Relaxed structures: SnO

In SnO, every Sn atom was replaced by Mg, Zn or Pb. Each began in the structure of SnO, and the atoms and the lattice relaxed within its symmetry.

MgO (P4/nmm), unstable to distortion according to a learned potential, relaxed in PBE+D3(BJ):
{"group": "P4/nmm", "origin": 2, "cell": {"a": 3.977, "c": 3.779}, "sites": [["Mg", "2c", 0.25, 0.25, 0.0038], ["O", "2a", 0.25, 0.75, 0]]}
